Relaxed structures: LiSeO3F

In LiSeO3F, a fraction x of the Se atoms was replaced by Te. Every composition used one cell of 12 atoms with 2 of these sites, and the atoms and the lattice relaxed.

LiSeO3F (C2/m), relaxed in vdW-DF3-opt2 (Quantum ESPRESSO):
{"group": "C2/m", "cell": {"a": 8.95, "b": 7.698, "c": 4.762, "beta": 93.39}, "sites": [["F", "4i", 0.21, 0.5, 0.331], ["Li", "4g", 0, 0.1928, 0], ["O", "4i", 0.1132, 0, 0.2033], ["O", "8j", 0.1229, 0.3192, 0.7554], ["Se", "4i", 0.2081, 0.5, 0.6999]]}

LiSeO3F (C2/m), relaxed in r2SCAN+D4 (our DFT code):
{"group": "C2/m", "cell": {"a": 8.943, "b": 7.67, "c": 4.738, "beta": 93.2}, "sites": [["F", "4i", 0.2104, 0.5, 0.3394], ["Li", "4g", 0, 0.1907, 0], ["O", "4i", 0.1157, 0, 0.1987], ["O", "8j", 0.1225, 0.3207, 0.7607], ["Se", "4i", 0.2075, 0.5, 0.7043]]}

Li2TeSeO6F2 (Cm), relaxed in rVV10 (our DFT code) (doubtful: two programs disagree under rVV10):
{"group": "Cm", "cell": {"a": 9.431, "b": 7.777, "c": 4.661, "beta": 93.78}, "sites": [["F", "2a", 0.1954, 0.5, 0.3174], ["F", "2a", 0.2956, 0, 0.7087], ["Li", "4b", 0.4963, 0.3118, 0.982], ["O", "2a", 0.102, 0, 0.1949], ["O", "2a", 0.382, 0.5, 0.7792], ["O", "4b", 0.1287, 0.3182, 0.7662], ["O", "4b", 0.3864, 0.2032, 0.256], ["Se", "2a", 0.2082, 0.5, 0.7015], ["Te", "2a", 0.294, 0, 0.2898]]}

Li2TeSeO6F2 (Cm), relaxed in vdW-DF3-opt2 (Quantum ESPRESSO):
{"group": "Cm", "cell": {"a": 9.401, "b": 7.77, "c": 4.65, "beta": 93.9}, "sites": [["F", "2a", 0.2044, 0.5, 0.2915], ["F", "2a", 0.3048, 0, 0.6779], ["Li", "4b", 0.004, 0.1886, 0.0211], ["O", "2a", 0.1195, 0, 0.2216], ["O", "2a", 0.3979, 0.5, 0.8059], ["O", "4b", 0.1134, 0.2971, 0.7431], ["O", "4b", 0.3705, 0.1796, 0.2326], ["Se", "2a", 0.2919, 0, 0.2992], ["Te", "2a", 0.2058, 0.5, 0.7103]]}

Li2TeSeO6F2 (Cm), relaxed in r2SCAN+D4 (our DFT code):
{"group": "Cm", "cell": {"a": 9.336, "b": 7.751, "c": 4.638, "beta": 93.29}, "sites": [["F", "2a", 0.1989, 0.5, 0.3305], ["F", "2a", 0.2926, 0, 0.6976], ["Li", "4b", 0.497, 0.3142, 0.9824], ["O", "2a", 0.1049, 0, 0.1911], ["O", "2a", 0.3792, 0.5, 0.7842], ["O", "4b", 0.1282, 0.3223, 0.7702], ["O", "4b", 0.3859, 0.1992, 0.2489], ["Se", "2a", 0.2081, 0.5, 0.7041], ["Te", "2a", 0.294, 0, 0.2896]]}

Li2TeSeO6F2 (Cm), relaxed in HSE06+D3(BJ) (our DFT code):
{"group": "Cm", "cell": {"a": 9.279, "b": 7.757, "c": 4.653, "beta": 92.67}, "sites": [["F", "2a", 0.2101, 0.5, 0.3083], ["F", "2a", 0.298, 0, 0.6621], ["Li", "4b", 0.0027, 0.1847, 0.017], ["O", "2a", 0.1211, 0, 0.2133], ["O", "2a", 0.3948, 0.5, 0.8106], ["O", "4b", 0.1139, 0.3028, 0.755], ["O", "4b", 0.3724, 0.1761, 0.2281], ["Se", "2a", 0.2917, 0, 0.2944], ["Te", "2a", 0.2064, 0.5, 0.7112]]}

LiTeO3F (C2/m), relaxed in r2SCAN+D4 (our DFT code):
{"group": "C2/m", "cell": {"a": 9.682, "b": 7.846, "c": 4.485, "beta": 91.8}, "sites": [["F", "4i", 0.2041, 0.5, 0.2834], ["Li", "4g", 0, 0.1816, 0], ["O", "4i", 0.1055, 0, 0.2159], ["O", "8j", 0.1227, 0.3026, 0.7525], ["Te", "4i", 0.2113, 0.5, 0.7074]]}
